Relaxed structures from a DFT study of Ag on Si's site in Si3N4 (P63/m)

They can include metastable forms and reference structures, such as a clean host or a free molecule. Learned potentials proposed many of the starting structures, and made any amorphous part.

A periodic cell (AgN48Si35, charge -3), relaxed in r2SCAN:
84
Lattice="3.8028 -6.5866 5.8122 -7.6055 0 5.8122 -3.8028 -6.5866 -5.8122" pbc="T T T"
N -2.823 -8.699 -2.188
N -2.391 -4.587 -2.187
N -6.27 -6.459 -2.148
N -1.372 -10.886 -1.086
N -8.981 -6.805 -0.75
Si -3.556 -9.306 -0.723
N -5.173 -8.588 -0.727
N -1.455 -6.763 -0.733
Si -6.158 -5.442 -0.747
Si -1.584 -5.052 -0.731
N -1.37 -1.956 -0.732
N -4.732 -4.479 -0.647
Ag -0.264 -10.833 0.711
N -7.595 -8.769 0.695
N -2.804 -8.735 0.727
Si -5.993 -8.113 0.726
Si -8.968 -7.71 0.727
Si -1.361 -7.73 0.734
N -6.174 -6.386 0.734
N -2.369 -4.575 0.746
N -3.796 -2.204 0.739
Si -2.215 -1.499 0.719
N 0.031 -8.562 0.757
Si -3.965 -3.925 0.752
N -3.897 -11 2.142
Si -2.502 -12.03 2.226
Si -3.574 -9.3 2.171
N -5.18 -8.572 2.183
N -8.971 -6.8 2.201
N -1.468 -6.765 2.202
Si -6.176 -5.446 2.191
Si 1.427 -5.412 2.183
Si -9.109 -5.059 2.184
Si -1.563 -5.058 2.196
N -4.772 -4.44 2.182
N 0.026 -4.375 2.199
Si -7.38 -2.679 2.188
Si 0.219 -2.655 2.181
N -1.379 -1.978 2.167
N -7.504 -4.388 2.28
N -1.327 -10.947 2.542
N -6.253 -11.225 3.642
Si -7.847 -10.486 3.625
N -7.595 -8.767 3.617
N -2.814 -8.715 3.625
Si -6.002 -8.12 3.648
Si 1.573 -8.131 3.606
Si -1.382 -7.754 3.619
N -6.154 -6.388 3.645
N 1.326 -6.432 3.585
N -2.43 -4.612 3.637
Si -4.004 -3.915 3.619
N -6.573 -2.167 3.643
N -3.802 -2.218 3.6
Si -2.209 -1.555 3.639
Si -5.167 -1.161 3.627
Si -0.22 -10.523 3.652
N -0.008 -8.8 3.684
Si -8.983 -7.741 3.65
N -3.699 -10.974 4.979
Si 1.302 -5.438 5.031
N -4.829 -4.366 5.048
Si -5.308 -11.647 5.074
Si -3.582 -9.263 5.07
N -5.149 -8.547 5.089
N -1.436 -6.81 5.087
Si -6.201 -5.419 5.088
Si -1.639 -5.091 5.095
N -7.59 -4.38 5.109
N -0.091 -4.413 5.101
Si -7.39 -2.661 5.088
N -5.831 -11.17 6.536
N -2.77 -8.79 6.537
Si -6.024 -8.085 6.542
Si -1.38 -7.761 6.532
N 1.351 -6.378 6.532
N -6.07 -6.32 6.531
N -2.491 -4.662 6.525
Si -4.027 -3.891 6.505
N -6.581 -2.147 6.538
N -4.807 -4.369 7.93
N -5.135 -8.536 7.996
N -1.435 -6.81 7.98
Si -1.66 -5.082 7.988

A periodic cell (AgN48Si35, charge -1), relaxed in r2SCAN:
84
Lattice="3.8028 -6.5866 5.8122 -7.6055 0 5.8122 -3.8028 -6.5866 -5.8122" pbc="T T T"
N -2.804 -8.74 -2.186
N -2.365 -4.535 -2.162
N -6.367 -6.463 -2.113
Si -4.011 -4.028 -2.133
N -1.186 -11.008 -0.919
N -1.525 -6.724 -0.766
Si -3.574 -9.302 -0.736
N -5.164 -8.568 -0.713
N -9.045 -6.775 -0.726
Si -6.251 -5.464 -0.709
Si -1.582 -5.01 -0.721
N -4.812 -4.485 -0.669
N -1.397 -1.973 -0.748
N 0.072 -8.418 0.496
N -7.614 -8.769 0.704
N -2.734 -8.786 0.73
Si -6.016 -8.113 0.731
Si -8.996 -7.714 0.727
Si -1.413 -7.632 0.685
N -2.405 -4.574 0.745
Si -4.013 -3.932 0.746
N -3.82 -2.216 0.704
Si -2.231 -1.53 0.711
N -6.215 -6.395 0.755
Ag -0.393 -10.252 0.993
Si -2.507 -12.132 2.216
Si -5.425 -11.65 2.186
N -3.821 -10.996 2.167
Si -3.592 -9.286 2.175
N -5.168 -8.557 2.177
N -9.019 -6.773 2.182
N -1.46 -6.768 2.182
Si -6.217 -5.441 2.198
Si 1.399 -5.405 2.195
Si -9.167 -5.036 2.191
Si -1.585 -5.04 2.196
N -7.561 -4.384 2.23
N -4.807 -4.441 2.188
N 0.004 -4.375 2.194
Si -7.386 -2.674 2.182
Si 0.202 -2.655 2.179
N -1.396 -1.97 2.178
N -1.001 -11.449 2.443
N -6.239 -11.175 3.634
Si -7.851 -10.489 3.637
N -0.039 -8.858 3.561
N -7.615 -8.763 3.599
N -2.766 -8.804 3.612
Si -6.019 -8.107 3.637
Si 1.56 -8.142 3.591
Si -1.389 -7.762 3.608
Si -9.001 -7.723 3.624
N 1.31 -6.432 3.594
N -2.435 -4.607 3.641
Si -4.019 -3.917 3.627
N -6.588 -2.161 3.635
N -3.822 -2.215 3.616
Si -5.183 -1.141 3.639
N -6.199 -6.379 3.651
Si -2.229 -1.558 3.651
Si -5.415 -11.62 5.105
N -3.79 -10.981 5.066
Si -3.571 -9.277 5.074
N -5.111 -8.511 5.056
N -1.439 -6.816 5.067
Si 1.339 -5.456 5.053
Si -6.21 -5.4 5.084
Si -1.621 -5.085 5.092
N -7.59 -4.368 5.111
N -4.82 -4.385 5.069
N -0.05 -4.412 5.097
Si -7.401 -2.649 5.083
N -2.774 -8.782 6.536
Si -5.923 -8.019 6.498
Si -1.387 -7.749 6.531
N 1.32 -6.415 6.52
N -6.102 -6.303 6.539
N -2.454 -4.629 6.537
Si -4.024 -3.899 6.528
N -6.602 -2.148 6.54
N -6.063 -11.097 6.573
N -5.152 -8.526 7.97
N -1.427 -6.794 7.983
N -4.82 -4.384 7.963

A periodic cell (AgN48Si35, charge -1, atomic moments summing to 1.6 μB), relaxed in r2SCAN:
84
Lattice="3.8028 -6.5866 5.8122 -7.6055 0 5.8122 -3.8028 -6.5866 -5.8122" pbc="T T T"
N -2.794 -8.746 -2.177
N -2.383 -4.569 -2.162
N -6.297 -6.443 -2.13
Si -4.003 -3.943 -2.098
N -1.183 -11.052 -1.063
Si -3.581 -9.287 -0.728
N -5.168 -8.569 -0.719
N -9.011 -6.8 -0.742
N -1.464 -6.757 -0.736
Si -6.197 -5.447 -0.715
Si -1.575 -5.037 -0.715
N -1.371 -1.956 -0.736
N -4.78 -4.457 -0.636
Ag -0.355 -10.564 0.727
N -7.6 -8.774 0.703
N -2.77 -8.777 0.728
N 0.028 -8.519 0.731
Si -6.006 -8.111 0.73
Si -8.98 -7.723 0.727
Si -1.417 -7.678 0.732
N -6.197 -6.392 0.745
N -2.386 -4.572 0.747
N -3.792 -2.195 0.737
Si -2.204 -1.505 0.722
Si -3.985 -3.914 0.766
Si -2.478 -12.06 2.231
Si -5.415 -11.66 2.164
N -3.834 -10.991 2.16
Si -3.587 -9.283 2.181
N -5.171 -8.562 2.181
N -9.003 -6.795 2.196
N -1.476 -6.762 2.202
Si -6.198 -5.443 2.189
Si 1.404 -5.419 2.171
Si -9.151 -5.065 2.208
Si -1.573 -5.044 2.197
N -7.556 -4.391 2.221
N -4.795 -4.432 2.193
N 0.019 -4.378 2.188
Si -7.379 -2.677 2.183
Si 0.219 -2.66 2.181
N -1.37 -1.961 2.18
N -1.134 -11.129 2.51
N -6.219 -11.195 3.615
Si -7.816 -10.499 3.556
N -7.6 -8.777 3.618
N -2.785 -8.763 3.627
Si -6.008 -8.113 3.639
Si 1.573 -8.135 3.608
Si -1.38 -7.751 3.626
Si -8.987 -7.742 3.645
N -6.186 -6.386 3.64
N 1.307 -6.434 3.574
N -2.418 -4.595 3.64
Si -4.004 -3.917 3.625
N -6.574 -2.173 3.634
N -3.803 -2.215 3.615
Si -2.215 -1.547 3.645
Si -5.17 -1.159 3.626
N -0.014 -8.809 3.653
N -3.757 -10.979 5.049
Si 1.325 -5.465 5.024
Si -5.353 -11.656 5.056
Si -3.578 -9.266 5.079
N -5.15 -8.549 5.08
N -1.423 -6.802 5.085
Si -6.206 -5.417 5.076
Si -1.609 -5.078 5.087
N -7.585 -4.378 5.101
N -4.816 -4.395 5.054
N -0.038 -4.405 5.09
Si -7.389 -2.658 5.085
N -6.007 -11.187 6.539
N -2.769 -8.779 6.538
Si -5.971 -8.069 6.534
Si -1.376 -7.751 6.534
N 1.393 -6.37 6.531
N -6.126 -6.34 6.522
N -2.444 -4.626 6.524
Si -4.011 -3.901 6.494
N -6.585 -2.154 6.539
N -4.809 -4.398 7.909
N -5.148 -8.549 7.988
N -1.416 -6.799 7.982

A periodic cell (AgN48Si35, charge +1, atomic moments summing to 1.5 μB), relaxed in r2SCAN:
84
Lattice="3.8028 -6.5866 5.8122 -7.6055 0 5.8122 -3.8028 -6.5866 -5.8122" pbc="T T T"
N -2.785 -8.768 -2.181
N -2.372 -4.545 -2.157
N -6.33 -6.454 -2.116
Si -4.007 -4.019 -2.12
N -1.093 -11.096 -0.886
N -1.509 -6.723 -0.768
Si -3.58 -9.302 -0.738
N -5.152 -8.564 -0.706
N -9.04 -6.785 -0.726
Si -6.238 -5.465 -0.702
Si -1.577 -5 -0.713
N -4.814 -4.474 -0.67
N -1.391 -1.979 -0.749
N 0.068 -8.448 0.418
N -2.704 -8.823 0.73
Si -6.006 -8.109 0.734
Si -8.994 -7.727 0.726
Si -1.448 -7.615 0.679
N -2.406 -4.583 0.747
N -3.809 -2.22 0.694
Si -2.219 -1.546 0.717
N -7.603 -8.773 0.751
N -6.215 -6.393 0.755
Si -4.01 -3.932 0.752
Ag -0.392 -10.272 0.943
Si -2.504 -12.138 2.216
Si -5.405 -11.664 2.17
N -3.807 -11.001 2.169
Si -3.583 -9.297 2.185
N -5.15 -8.552 2.176
N -9.028 -6.782 2.181
N -1.429 -6.777 2.172
Si -6.211 -5.436 2.192
Si 1.397 -5.402 2.194
Si -9.164 -5.057 2.221
Si -1.578 -5.038 2.194
N -7.578 -4.383 2.215
N -4.809 -4.433 2.194
N 0.011 -4.379 2.19
Si -7.379 -2.667 2.178
Si 0.208 -2.662 2.175
N -1.385 -1.975 2.184
N -0.997 -11.416 2.427
N -0.024 -8.856 3.504
N -6.21 -11.173 3.622
Si -7.806 -10.512 3.623
N -2.751 -8.809 3.612
Si -5.978 -8.082 3.631
Si 1.58 -8.139 3.597
Si -1.383 -7.762 3.608
Si -9.019 -7.719 3.625
N -6.202 -6.371 3.648
N 1.335 -6.421 3.603
N -2.423 -4.615 3.639
Si -4.008 -3.92 3.632
N -6.589 -2.163 3.63
N -3.81 -2.215 3.634
Si -5.18 -1.153 3.632
N -7.601 -8.76 3.669
Si -2.216 -1.561 3.652
Si -5.386 -11.644 5.07
N -3.79 -10.981 5.074
Si -3.552 -9.275 5.074
N -5.099 -8.513 5.052
N -1.413 -6.82 5.064
Si 1.333 -5.486 5.077
Si -6.204 -5.389 5.078
Si -1.607 -5.091 5.087
N -7.586 -4.369 5.101
N -4.809 -4.387 5.079
N -0.021 -4.415 5.096
Si -7.394 -2.65 5.083
N -2.768 -8.782 6.535
Si -5.876 -7.999 6.487
Si -1.373 -7.753 6.53
N 1.339 -6.425 6.532
N -6.115 -6.306 6.536
N -2.437 -4.63 6.533
Si -4.008 -3.907 6.531
N -6.593 -2.158 6.539
N -6.053 -11.078 6.565
N -5.162 -8.533 7.96
N -1.41 -6.801 7.982
N -4.809 -4.389 7.981

A periodic cell (AgN48Si35, charge -2, atomic moments summing to 0.8 μB), relaxed in r2SCAN:
84
Lattice="3.8028 -6.5866 5.8122 -7.6055 0 5.8122 -3.8028 -6.5866 -5.8122" pbc="T T T"
N -2.811 -8.726 -2.182
N -2.393 -4.589 -2.184
N -6.28 -6.459 -2.144
Si -4.024 -3.949 -2.141
N -1.284 -10.976 -1.049
Si -3.576 -9.301 -0.726
N -5.177 -8.586 -0.724
N -8.992 -6.804 -0.744
N -1.454 -6.766 -0.735
Si -6.17 -5.452 -0.737
Si -1.585 -5.048 -0.729
N -1.372 -1.961 -0.734
N -4.749 -4.479 -0.645
Ag -0.255 -10.59 0.737
N -7.601 -8.779 0.701
N -2.796 -8.752 0.725
N 0.038 -8.543 0.738
Si -6.003 -8.117 0.727
Si -8.973 -7.72 0.727
Si -1.403 -7.707 0.729
N -6.183 -6.394 0.738
N -2.377 -4.582 0.744
N -3.794 -2.205 0.736
Si -2.211 -1.504 0.72
Si -3.973 -3.926 0.755
N -3.883 -11 2.145
Si -2.502 -12.044 2.229
Si -3.584 -9.298 2.176
N -5.18 -8.575 2.181
N -8.984 -6.801 2.197
N -1.461 -6.77 2.196
Si -6.182 -5.452 2.19
Si 1.41 -5.421 2.182
Si -9.119 -5.06 2.189
Si -1.569 -5.056 2.195
N -4.78 -4.444 2.184
N 0.021 -4.381 2.194
Si -7.372 -2.686 2.188
Si 0.217 -2.662 2.181
N -1.378 -1.979 2.172
N -7.517 -4.395 2.262
N -1.269 -11.011 2.516
N -6.242 -11.218 3.635
Si -7.842 -10.506 3.604
N -7.602 -8.783 3.623
N -2.803 -8.736 3.622
Si -6.008 -8.127 3.643
Si 1.571 -8.137 3.609
Si -1.38 -7.758 3.621
Si -8.985 -7.746 3.645
N -6.169 -6.397 3.644
N 1.311 -6.439 3.582
N -2.43 -4.615 3.636
Si -4.008 -3.922 3.622
N -6.573 -2.172 3.642
N -3.804 -2.223 3.608
Si -2.214 -1.557 3.64
Si -5.168 -1.163 3.629
N -0.012 -8.811 3.663
N -3.713 -10.982 4.998
Si 1.307 -5.454 5.031
Si -5.318 -11.649 5.067
Si -3.573 -9.272 5.071
N -5.145 -8.555 5.084
N -1.427 -6.813 5.085
Si -6.21 -5.424 5.08
Si -1.631 -5.091 5.091
N -7.592 -4.384 5.105
N -4.829 -4.386 5.052
N -0.074 -4.413 5.096
Si -7.391 -2.664 5.088
N -5.894 -11.172 6.534
N -2.769 -8.79 6.537
Si -5.975 -8.078 6.538
Si -1.376 -7.762 6.534
N 1.373 -6.377 6.534
N -6.11 -6.339 6.528
N -2.48 -4.657 6.523
Si -4.027 -3.903 6.504
N -6.584 -2.154 6.539
N -4.814 -4.392 7.926
N -5.136 -8.546 7.995
N -1.426 -6.81 7.982
Si -1.649 -5.083 7.984

A periodic cell (AgN48Si35, atomic moments summing to 0.8 μB), relaxed in r2SCAN:
84
Lattice="3.8028 -6.5866 5.8122 -7.6055 0 5.8122 -3.8028 -6.5866 -5.8122" pbc="T T T"
N -2.782 -8.766 -2.183
N -2.372 -4.54 -2.162
N -6.339 -6.461 -2.115
Si -4.013 -4.019 -2.131
N -1.109 -11.098 -0.893
N -1.521 -6.726 -0.769
Si -3.571 -9.302 -0.737
N -5.15 -8.567 -0.709
N -9.043 -6.78 -0.724
Si -6.238 -5.469 -0.706
Si -1.579 -5.007 -0.721
N -4.81 -4.482 -0.671
N -1.39 -1.978 -0.748
N 0.087 -8.413 0.485
N -7.603 -8.772 0.723
N -2.7 -8.815 0.73
Si -6.006 -8.114 0.734
Si -8.991 -7.724 0.726
Si -1.42 -7.618 0.683
N -2.403 -4.58 0.745
Si -4.01 -3.936 0.749
N -3.811 -2.223 0.704
Si -2.221 -1.546 0.717
N -6.212 -6.397 0.754
Ag -0.397 -10.248 0.919
Si -2.495 -12.135 2.217
Si -5.407 -11.658 2.177
N -3.807 -11.001 2.167
Si -3.579 -9.295 2.182
N -5.15 -8.555 2.177
N -9.029 -6.776 2.178
N -1.444 -6.772 2.18
Si -6.214 -5.443 2.195
Si 1.401 -5.41 2.195
Si -9.17 -5.042 2.204
Si -1.578 -5.039 2.194
N -7.57 -4.387 2.218
N -4.806 -4.44 2.193
N 0.012 -4.381 2.19
Si -7.376 -2.675 2.181
Si 0.212 -2.664 2.176
N -1.382 -1.977 2.182
N -1.001 -11.408 2.414
N -0.028 -8.858 3.545
N -6.214 -11.172 3.626
Si -7.813 -10.5 3.631
N -7.604 -8.766 3.63
N -2.75 -8.81 3.613
Si -5.998 -8.1 3.635
Si 1.572 -8.146 3.594
Si -1.378 -7.763 3.61
Si -9.001 -7.723 3.623
N -6.2 -6.379 3.649
N 1.317 -6.433 3.597
N -2.423 -4.609 3.64
Si -4.01 -3.92 3.632
N -6.58 -2.168 3.634
N -3.811 -2.216 3.627
Si -5.177 -1.148 3.636
Si -2.217 -1.561 3.651
Si -5.394 -11.632 5.083
N -3.784 -10.984 5.072
Si -3.555 -9.277 5.074
N -5.095 -8.509 5.052
N -1.422 -6.818 5.068
Si 1.337 -5.491 5.067
Si -6.205 -5.398 5.08
Si -1.607 -5.087 5.088
N -7.587 -4.372 5.104
N -4.811 -4.389 5.076
N -0.022 -4.416 5.096
Si -7.394 -2.654 5.082
N -2.765 -8.786 6.536
Si -5.884 -8.008 6.492
Si -1.375 -7.754 6.532
N 1.332 -6.427 6.53
N -6.095 -6.304 6.538
N -2.439 -4.628 6.535
Si -4.013 -3.904 6.533
N -6.593 -2.159 6.538
N -6.047 -11.054 6.56
N -5.146 -8.527 7.967
N -1.416 -6.799 7.983
N -4.811 -4.392 7.981

A periodic cell (AgN48Si35, atomic moments summing to 2.3 μB), relaxed in r2SCAN:
84
Lattice="3.8028 -6.5866 5.8122 -7.6055 0 5.8122 -3.8028 -6.5866 -5.8122" pbc="T T T"
N -2.798 -8.756 -2.173
N -2.394 -4.569 -2.167
N -6.3 -6.433 -2.136
Si -4.013 -3.953 -2.116
N -1.13 -11.141 -0.995
Si -3.602 -9.282 -0.73
N -5.181 -8.562 -0.717
N -9.022 -6.797 -0.737
N -1.472 -6.751 -0.74
Si -6.215 -5.449 -0.714
Si -1.586 -5.024 -0.716
N -4.8 -4.456 -0.661
N -1.388 -1.959 -0.738
Ag -0.339 -10.429 0.732
N -7.613 -8.773 0.721
N -2.775 -8.777 0.727
N 0.028 -8.478 0.727
Si -6.021 -8.107 0.731
Si -8.992 -7.726 0.727
Si -1.47 -7.638 0.731
N -6.21 -6.387 0.744
N -2.407 -4.577 0.743
N -3.81 -2.201 0.724
Si -2.221 -1.519 0.723
Si -4.006 -3.915 0.755
Si -2.504 -12.076 2.215
Si -5.422 -11.659 2.162
N -3.839 -10.986 2.158
Si -3.604 -9.279 2.184
N -5.184 -8.557 2.182
N -9.016 -6.796 2.196
N -1.48 -6.757 2.204
Si -6.21 -5.44 2.188
Si 1.384 -5.406 2.178
Si -9.158 -5.07 2.213
Si -1.589 -5.03 2.197
N -7.572 -4.388 2.219
N -4.81 -4.428 2.19
N 0.002 -4.372 2.187
Si -7.385 -2.675 2.185
Si 0.205 -2.655 2.18
N -1.384 -1.963 2.182
N -1.11 -11.18 2.448
N -6.218 -11.187 3.617
Si -7.814 -10.513 3.578
N -2.792 -8.768 3.625
N -0.028 -8.813 3.612
Si -6.019 -8.105 3.638
Si 1.563 -8.131 3.612
Si -9.001 -7.743 3.643
Si -1.394 -7.749 3.63
N -6.203 -6.382 3.642
N 1.291 -6.426 3.58
N -2.431 -4.592 3.641
Si -4.017 -3.909 3.626
N -6.588 -2.167 3.635
N -3.815 -2.207 3.617
Si -2.226 -1.544 3.644
Si -5.184 -1.156 3.627
N -7.614 -8.784 3.663
Si 1.3 -5.485 5.045
Si -5.358 -11.661 5.05
N -3.772 -10.975 5.051
Si -3.583 -9.264 5.08
N -5.156 -8.537 5.08
N -1.429 -6.8 5.083
Si -6.218 -5.4 5.071
Si -1.622 -5.074 5.088
N -7.599 -4.37 5.099
N -4.827 -4.386 5.061
N -0.041 -4.401 5.093
Si -7.4 -2.65 5.086
N -6.016 -11.17 6.538
N -2.783 -8.774 6.538
Si -5.924 -8.023 6.534
Si -1.386 -7.748 6.535
N 1.358 -6.39 6.534
N -6.128 -6.318 6.524
N -2.457 -4.625 6.528
Si -4.024 -3.899 6.508
N -6.598 -2.151 6.54
N -4.823 -4.394 7.941
N -5.158 -8.538 7.989
N -1.423 -6.796 7.983

A periodic cell (AgN48Si35, charge +1, atomic moments summing to 1.5 μB), relaxed in r2SCAN:
84
Lattice="3.8028 -6.5866 5.8122 -7.6055 0 5.8122 -3.8028 -6.5866 -5.8122" pbc="T T T"
N -2.776 -8.778 -2.185
N -2.384 -4.579 -2.167
N -6.284 -6.446 -2.145
Si -3.998 -3.967 -2.119
N -1.111 -11.144 -0.983
N -1.459 -6.763 -0.752
Si -3.581 -9.298 -0.743
N -5.153 -8.568 -0.721
N -9.026 -6.792 -0.738
Si -6.203 -5.464 -0.72
Si -1.574 -5.035 -0.72
N -4.795 -4.463 -0.671
N -1.374 -1.974 -0.748
Ag -0.312 -10.413 0.746
N -7.6 -8.778 0.714
N -2.726 -8.819 0.719
N 0.071 -8.491 0.671
Si -6.006 -8.119 0.722
Si -8.983 -7.735 0.718
Si -1.446 -7.648 0.712
N -6.2 -6.396 0.737
N -2.4 -4.594 0.735
Si -3.996 -3.924 0.749
N -3.795 -2.214 0.714
Si -2.205 -1.54 0.714
Si -2.497 -12.104 2.201
Si -5.413 -11.67 2.151
N -3.821 -10.999 2.161
Si -3.584 -9.292 2.178
N -5.157 -8.562 2.169
N -9.022 -6.794 2.179
N -1.451 -6.776 2.187
Si -6.192 -5.452 2.182
Si 1.394 -5.416 2.172
Si -9.144 -5.07 2.221
Si -1.578 -5.045 2.187
N -7.56 -4.397 2.216
N -4.8 -4.436 2.185
N 0.013 -4.387 2.174
Si -7.362 -2.678 2.181
Si 0.222 -2.671 2.168
N -1.368 -1.977 2.175
N -1.067 -11.237 2.425
N -6.213 -11.193 3.606
Si -7.805 -10.514 3.563
N -7.597 -8.787 3.648
N -2.759 -8.796 3.612
N -0.012 -8.829 3.583
Si -5.997 -8.11 3.625
Si 1.582 -8.145 3.605
Si -1.374 -7.761 3.621
Si -8.991 -7.747 3.625
N -6.193 -6.392 3.632
N 1.316 -6.436 3.577
N -2.418 -4.608 3.629
Si -4.003 -3.919 3.621
N -6.569 -2.179 3.63
N -3.799 -2.213 3.619
Si -2.205 -1.561 3.638
Si -5.172 -1.161 3.623
Si -5.355 -11.658 5.035
N -3.765 -10.989 5.042
Si 1.31 -5.503 5.043
Si -3.557 -9.273 5.068
N -5.124 -8.539 5.061
N -1.413 -6.813 5.073
Si -6.204 -5.411 5.058
Si -1.61 -5.089 5.078
N -7.586 -4.383 5.086
N -4.814 -4.399 5.056
N -0.023 -4.416 5.087
Si -7.385 -2.661 5.079
N -5.988 -11.081 6.539
N -2.763 -8.792 6.53
Si -5.873 -8.032 6.518
Si -1.367 -7.759 6.528
N 1.371 -6.41 6.525
N -6.119 -6.334 6.517
N -2.441 -4.631 6.518
Si -4.011 -3.906 6.5
N -6.582 -2.166 6.531
N -4.813 -4.406 7.933
N -5.134 -8.543 7.982
N -1.407 -6.805 7.977

A periodic cell (AgN48Si35, charge -2, atomic moments summing to 0.8 μB), relaxed in r2SCAN:
84
Lattice="3.8028 -6.5866 5.8122 -7.6055 0 5.8122 -3.8028 -6.5866 -5.8122" pbc="T T T"
N -2.811 -8.732 -2.181
N -2.366 -4.537 -2.171
N -6.386 -6.474 -2.111
Si -4.017 -4 -2.141
N -1.219 -11.035 -1.001
N -1.516 -6.731 -0.756
Si -3.582 -9.294 -0.728
N -5.179 -8.573 -0.718
N -9.028 -6.791 -0.737
Si -6.223 -5.458 -0.721
Si -1.584 -5.018 -0.727
N -4.789 -4.483 -0.652
N -1.392 -1.962 -0.743
N 0.06 -8.415 0.607
N -7.612 -8.767 0.701
N -2.776 -8.753 0.725
Si -6.016 -8.109 0.731
Si -8.993 -7.71 0.727
Si -1.406 -7.653 0.706
N -2.391 -4.564 0.746
N -3.815 -2.212 0.722
Si -2.23 -1.517 0.715
N -6.207 -6.391 0.752
Si -4.001 -3.929 0.751
Ag -0.367 -10.384 0.868
Si -2.504 -12.106 2.228
Si -5.429 -11.65 2.181
N -3.837 -10.991 2.157
Si -3.595 -9.282 2.17
N -5.181 -8.561 2.183
N -9.004 -6.785 2.192
N -1.486 -6.76 2.196
Si -6.21 -5.442 2.197
Si 1.411 -5.403 2.192
Si -9.159 -5.043 2.18
Si -1.579 -5.042 2.196
N -7.549 -4.385 2.238
N -4.796 -4.448 2.188
N 0.011 -4.372 2.194
Si -7.389 -2.675 2.183
Si 0.204 -2.653 2.182
N -1.392 -1.965 2.178
N -1.074 -11.36 2.505
N -6.232 -11.182 3.632
Si -7.846 -10.496 3.623
N -7.615 -8.768 3.617
N -2.78 -8.784 3.613
N -0.039 -8.84 3.615
Si -6.022 -8.111 3.648
Si 1.55 -8.145 3.593
Si -1.388 -7.758 3.614
Si -8.998 -7.728 3.638
N 1.285 -6.442 3.579
N -2.43 -4.598 3.64
Si -4.015 -3.919 3.622
N -6.586 -2.162 3.636
N -3.822 -2.223 3.604
Si -2.237 -1.556 3.649
Si -5.177 -1.148 3.632
N -6.191 -6.38 3.653
N -3.761 -10.978 5.041
Si 1.323 -5.461 5.038
Si -5.378 -11.635 5.093
Si -3.578 -9.274 5.074
N -5.126 -8.519 5.071
N -1.446 -6.809 5.076
Si -6.205 -5.4 5.087
Si -1.623 -5.081 5.091
N -7.589 -4.368 5.111
N -4.82 -4.376 5.058
N -0.059 -4.407 5.096
Si -7.402 -2.648 5.084
N -6.014 -11.163 6.548
N -2.775 -8.782 6.537
Si -5.956 -8.02 6.517
Si -1.387 -7.751 6.532
N 1.318 -6.403 6.525
N -6.064 -6.29 6.536
N -2.459 -4.63 6.532
Si -4.023 -3.895 6.515
N -6.602 -2.144 6.541
N -4.814 -4.372 7.944
N -5.151 -8.53 7.979
N -1.433 -6.795 7.981
